Crystal record: TmV4Ni5In2 (P4/mbm)

The starting structure is that of EuNi9In2 (P4/mbm), with Eu replaced by Tm, and the Ni on one of its sites replaced by V.

VASP relaxed the atoms and the lattice in PBE, with PBE PAW potentials (V_pv, Ni_pv, In_d, Tm_3), a 520 eV cutoff, Gaussian smearing of 0.1 eV and 3×3×6 k-points along the computed cell's own vectors. The spins are collinear and spin–orbit coupling is left out, so no moment has an orbital part. An atom's moment is the part within a sphere round it, so the atoms' moments needn't add up to the cell's.

Computing times, on virtual CPUs of a shared server
Method | k-points | Work | Runs | Total CPU time
PBE (VASP) | 3×3×6 | 1 cell of 24 atoms, relaxed | 3 | 2.5 h
A total includes any relaxation, mostly from another method's geometry, and further runs for band edges, spin states, other properties or references, whose cells and meshes can differ.

The 4f electrons of Tm are frozen in the core, as in Tm³⁺, so no computed moment includes theirs. By Hund's rules the free ion has 7 μB, from spin and orbit together, and a crystal's field can lower that. The PBE formation energy is against the pure elements, each relaxed by the same method, and has no fitted corrections. In a test on known compounds, such values lay typically 0.05 eV per atom from measured enthalpies, and over 0.18 in one case of ten. It doesn't show whether the crystal is stable against other compounds.

The crystal is tetragonal, P4/mbm (No. 127), with a = 8.740 Å, c = 4.648 Å. These and the sites are of the conventional cell, and the computed one has 24 atoms.

Element | Site | Position | Spin moment in PBE, without the 4f electrons of Tm (μB)
V | 8k | 0.3198, 0.1802, 0.2648 | 0.00
Ni | 8j | 0.0561, 0.1993, 1/2 | 0.00
Ni | 2c | 0, 1/2, 1/2 | 0.00
In | 4g | 0.1219, 0.3781, 0 | 0.00
Tm | 2a | 0, 0, 0 | 0.00

Net spin moment of the 24-atom cell, without the 4f electrons of Tm: PBE gives 0.00 μB
Formation energy: PBE gives −0.082 eV/atom
Volume: PBE gives 14.79 Å³ per atom

In PBE the state given has no atom with a moment of 0.1 μB or more, and no gap or one of under 0.1 eV. Its spins started with sizes of 2.5 μB on V and 1.5 μB on Ni. The crystal was relaxed from a start with parallel spins. No antiparallel start was tried, and one might keep its moments. The relaxation kept the symmetry of the atoms and their starting spins. Any distortions of under 0.02 Å were then averaged out.